Relaxed structures: MnNi5Fe2

Biaxial strain was applied to MnNi5Fe2 in the (001) plane. Positive strain is tensile. The atoms and the rest of the lattice relaxed, so that the only stress is the imposed one.

MnNi5Fe2 (I4/mmm), -1% biaxial strain in the (001) plane, spin-polarized, relaxed in PBEsol (VASP):
{"group": "I4/mmm", "cell": {"a": 3.473, "c": 14.217}, "sites": [["Fe", "4e", 0, 0, 0.2492], ["Mn", "2a", 0, 0, 0], ["Ni", "2b", 0, 0, 0.5], ["Ni", "8g", 0, 0.5, 0.1261]]}

MnNi5Fe2 (I4/mmm), -2% biaxial strain in the (001) plane, spin-polarized, relaxed in PBEsol (VASP):
{"group": "I4/mmm", "cell": {"a": 3.438, "c": 14.358}, "sites": [["Fe", "4e", 0, 0, 0.2493], ["Mn", "2a", 0, 0, 0], ["Ni", "2b", 0, 0, 0.5], ["Ni", "8g", 0, 0.5, 0.1261]]}

MnNi5Fe2 (I4/mmm), -3% biaxial strain in the (001) plane, spin-polarized, relaxed in PBEsol (VASP):
{"group": "I4/mmm", "cell": {"a": 3.403, "c": 14.498}, "sites": [["Fe", "4e", 0, 0, 0.2494], ["Mn", "2a", 0, 0, 0], ["Ni", "2b", 0, 0, 0.5], ["Ni", "8g", 0, 0.5, 0.1261]]}

MnNi5Fe2 (I4/mmm), -3% biaxial strain in the (001) plane, other dimensions held, spin-polarized, relaxed in PBEsol (VASP):
{"group": "I4/mmm", "cell": {"a": 3.403, "c": 14.071}, "sites": [["Fe", "4e", 0, 0, 0.2497], ["Mn", "2a", 0, 0, 0], ["Ni", "2b", 0, 0, 0.5], ["Ni", "8g", 0, 0.5, 0.1259]]}
